Crystal record: EuNi (Cmcm)

This crystal was built from EuPd (Cmcm) by replacing Pd by Ni.

Method
The geometry is from PBEsol (VASP, 500 eV cutoff) under symmetry constraints. Values from the machine-learned potential PET-OMat-S follow a separate relaxation.

Computing times, on virtual CPUs of a shared Intel Xeon server
Method | k-points | One run
PBEsol (VASP) | 10×10×8 | 2.9 min on 12 CPUs
PET-OMat-S | n/a | under 1 s on 1 CPU
One run is the wall time to compute the 4-atom cell from scratch, at fixed geometry with those k-points, plus any analysis of its bands, orbitals and charges, which differs between methods.

PBEsol: Without U the 4f levels lie too near the Fermi level. The Fermi velocity is from interpolated bands, which at times puts it 10 to 20% too low. The density of states is a broadened average over interpolated bands, and can be 20% or more from the value at the Fermi level itself. Bulk EuNi was computed with parallel spins. At its relaxed geometry under PBEsol, one antiparallel start ends about 40 meV per magnetic atom higher, and no other order was tried. A review of the runs doubts the density of states, as the average over energy may be far from the value at the Fermi level itself, and can even change the other way.

Structure
The crystal is orthorhombic (Cmcm). Its primitive cell in POSCAR format:
EuNi
1.0
1.9957 -5.2044 0
1.9957 5.2044 0
0 0 4.0165
Ni Eu
2 2
Direct
0.5597 0.4403 0.75
0.4403 0.5597 0.25
0.8566 0.1434 0.75
0.1434 0.8566 0.25

Properties
Property | PBEsol | PET-OMat-S
Formation energy (eV/atom) | −0.207 | −0.198
Spin moment per atom (μB) | 3.46 | n/a
Volume per atom (Å³) | 20.86 | 22.48
Bulk modulus (GPa) | n/a | 44
Density of states at E_F (states/eV per atom) | 3.82 | n/a
Mean Fermi velocity (10⁵ m/s) | 0.4 | n/a

It has no band gap in PBEsol, and the states at the Fermi level are mainly Eu f.

Stability
At 0 K, PET-OMat-S finds no imaginary vibration in a supercell of 64 atoms.